Ta2Co3Ge (P63/mmc)

The starting structure is Materials Project mp-1217780.

Method
VASP relaxed the atoms and the lattice in PBE, with PBE PAW potentials (Co, Ge_d, Ta_pv), a 520 eV cutoff, Gaussian smearing of 0.1 eV and 6×6×4 k-points along the computed cell's own vectors. The spins are collinear and spin–orbit coupling is left out, so no moment has an orbital part. An atom's moment is the part within a sphere round it, so the atoms' moments needn't add up to the cell's.

Computing times, on virtual CPUs of a shared server
Method | k-points | Work | Runs | Total CPU time
PBE (VASP) | 6×6×4 | 1 cell of 12 atoms, relaxed | 5 | 3.3 h
A total includes any relaxation, mostly from another method's geometry, and further runs for band edges, spin states, other properties or references, whose cells and meshes can differ.

The PBE formation energy is against the pure elements, each relaxed by the same method, and has no fitted corrections. In a test on known compounds, such values lay typically 0.05 eV per atom from measured enthalpies, and over 0.18 in one case of ten. It doesn't show whether the crystal is stable against other compounds.

Structure
The crystal is hexagonal (P63/mmc). Its 12-atom cell in extended XYZ format, in Å:
12
Lattice="4.8891 0 0 -2.4446 4.2341 0 0 0 7.6382" pbc="T T T"
Co 0 1.456 1.91
Co 1.184 3.506 1.91
Co -1.184 3.506 1.91
Co 2.445 2.778 5.729
Co 1.261 0.728 5.729
Co 3.628 0.728 5.729
Ge 0 0 3.819
Ge 0 0 0
Ta 2.445 1.411 3.353
Ta 0 2.823 4.285
Ta 0 2.823 7.172
Ta 2.445 1.411 0.466

Spin moments in μB, in the same order of atoms:
PBE: 0.00 0.00 0.00 0.00 0.00 0.00 0.00 0.00 0.00 0.00 0.00 0.00

Results
Property | Method and value
Net spin moment of the 12-atom cell | PBE gives 0.00 μB
Formation energy | PBE gives −0.339 eV/atom
Volume | PBE gives 13.18 Å³ per atom

In PBE the state given has no atom with a moment of 0.1 μB or more, and no gap or one of under 0.1 eV. Its spins started with sizes of 2.5 μB on Co. The crystal was first relaxed from a start with parallel spins, and two other patterns of signs were then tried at that geometry. Both ended with much the same moments as the first. An order that wasn't tried may lie lower. The relaxation kept the symmetry of the atoms and their starting spins. Any distortions of under 0.02 Å were then averaged out.